Relaxed structures: SrSnCrNbO6

In SrSnCrNbO6, every Sn atom was replaced by Ge or Pb. Each began in the structure of SrSnCrNbO6, and the atoms and the lattice relaxed within its symmetry.

SrSnCrNbO6 (F-43m), spin-polarized, not the ground state, unstable to distortion according to a learned potential, relaxed in PBE (VASP):
{"group": "F-43m", "cell": {"a": 7.943}, "sites": [["Cr", "4a", 0, 0, 0], ["Nb", "4b", 0, 0, 0.5], ["O", "24f", 0, 0, 0.2492], ["Sn", "4c", 0.25, 0.25, 0.25], ["Sr", "4d", 0.25, 0.25, 0.75]]}

SrGeCrNbO6 (F-43m), held on the lattice of SrSnCrNbO6, spin-polarized, relaxed in PBE (VASP):
{"group": "F-43m", "cell": {"a": 7.943}, "sites": [["Cr", "4a", 0, 0, 0], ["Ge", "4c", 0.25, 0.25, 0.25], ["Nb", "4b", 0, 0, 0.5], ["O", "24f", 0, 0, 0.249], ["Sr", "4d", 0.25, 0.25, 0.75]]}
